Computed properties of RbCdLaF6 (P312)

This crystal was built from RbHgBiF6 (P312) by replacing Hg by Cd, then replacing Bi by La.

Our DFT code relaxed the cell in r2SCAN, with our DFT code's soft PAW datasets, plane waves to 500 eV, Gaussian smearing of 0.02 eV. That geometry also served for the hybrid HSE06 (our DFT code). A copy was also relaxed with PBEsol (our DFT code) and the machine-learned potential SevenNet-0.

Computing times, on virtual CPUs of a shared Intel Xeon server
Method | k-points | One run
r2SCAN (our DFT code) | 5×5×4 | 90 s on 1 CPU
PBEsol (our DFT code) | 5×5×4 | 77 s on 1 CPU
r2SCAN+D3(BJ)-ATM (our DFT code) | 5×5×4 | 68 s on 1 CPU
TM (VASP) | 5×5×4 | not given
r2SCANh (VASP) | 3×3×2 | not given
HSE06 (our DFT code) | 3×3×2 | 1.9 min on 1 CPU
HSE06+BSE (VASP) | 4×4×4 | not given
SevenNet-0 | n/a | under 1 s on 1 CPU
One run is the wall time to compute the 9-atom cell from scratch, at fixed geometry with those k-points, plus any analysis of its bands, orbitals and charges, which differs between methods. The time of a method with +BSE in its name includes its semilocal bands and screening, but not the run whose gap it borrows.

The crystal is trigonal, P312 (No. 149), with a = 6.244 Å, c = 5.627 Å. Its sites are F 6l (0.6330, 0.0108, 0.292); Rb 1a (0, 0, 0); Cd 1f (2/3, 1/3, 1/2); La 1d (1/3, 2/3, 1/2). Rb has 6 F at 2.85 Å; La has 6 F at 2.34 Å; Cd has 6 F at 2.25 Å.

At 0 K, r2SCAN finds a vibration that is very soft or unstable, though PBEsol finds no imaginary vibration at the zone centre.

Property | Method and value
Band gap (eV) | r2SCAN gives 5.80, HSE06 gives 7.13, PBEsol gives 5.11
Formation energy (eV/atom) | r2SCAN gives −3.362, PBEsol gives −3.099, SevenNet-0 gives −3.127
Volume per atom (Å³) | r2SCAN gives 21.11, PBEsol gives 21.09, SevenNet-0 gives 22.58
Mean static permittivity | PBEsol gives 7.6
Bulk modulus (GPa) | PBEsol gives 22, SevenNet-0 gives 20
Harmonic-mean electron mass (m_e) | r2SCAN gives 0.646, PBEsol gives 0.661
Long-wavelength refractive index | r2SCAN gives 1.42, PBEsol gives 1.45
Shear modulus (GPa) | PBEsol gives 9, SevenNet-0 gives 9
Debye temperature from elasticity (K) | PBEsol gives 181, SevenNet-0 gives 188
Highest TO phonon at Γ (cm⁻¹) | r2SCAN gives 420, PBEsol gives 419, SevenNet-0 gives 387

In r2SCAN the gap is nearly direct; the valence edge is mainly F p.